Hexagonal Eu2Mo3Re from first principles

The starting structure is that of ScRe2 (P63/mmc), with Sc replaced by Eu, and the Re on one of its sites replaced by Mo.

VASP relaxed the atoms and the lattice in PBE+U, with PBE PAW potentials (Mo_pv, Eu, Re), a 520 eV cutoff, Gaussian smearing of 0.1 eV, U = 6 eV on Eu f and 6×6×3 k-points along the computed cell's own vectors. The spins are collinear and spin–orbit coupling is left out, so no moment has an orbital part. An atom's moment is the part within a sphere round it, so the atoms' moments needn't add up to the cell's. In a test, a search of spin orders like the one below ended with antiparallel spins for three in four known antiferromagnets, and with parallel ones for seven in eight ferromagnets.

Computing times, on virtual CPUs of a shared server
Method | k-points | Work | Runs | Total CPU time
PBE+U (VASP) | 6×6×3 | 1 cell of 12 atoms, relaxed | 7 | 55 h
A total includes any relaxation, mostly from another method's geometry, and further runs for band edges, spin states, other properties or references, whose cells and meshes can differ.

The PBE+U formation energy is against the pure elements, each relaxed by the same method, and has no fitted corrections. In a test on known compounds, such values lay typically 0.05 eV per atom from measured enthalpies, and over 0.18 in one case of ten.

The crystal is hexagonal, P63/mmc (No. 194), with a = 5.631 Å, c = 8.858 Å. These and the sites are of the conventional cell, and the computed one has 12 atoms.

Element | Site | Position | Spin moment in PBE+U (μB)
Mo | 6h | 0.3362, 0.1681, 1/4 | 0.00
Eu | 4f | 1/3, 2/3, 0.0616 | 6.67
Re | 2a | 0, 0, 0 | −0.06

Net spin moment of the 12-atom cell: PBE+U gives 28.27 μB
Formation energy: PBE+U gives 0.592 eV/atom
Volume: PBE+U gives 20.27 Å³ per atom

In PBE+U the state given has parallel spins, and no gap or one of under 0.1 eV. Its spins started with sizes of 7 μB on Eu. The crystal was first relaxed from a start with parallel spins, and one other pattern of signs was then tried at that geometry. The first state is the one given. The other had antiparallel spins that cancel, and lay 5 meV per atom of Eu above it. So small a difference leaves the true order open. The relaxation kept the symmetry of the atoms and their starting spins. Any distortions of under 0.02 Å were then averaged out.

As the formation energy is positive, the crystal is unstable against its elements in this method.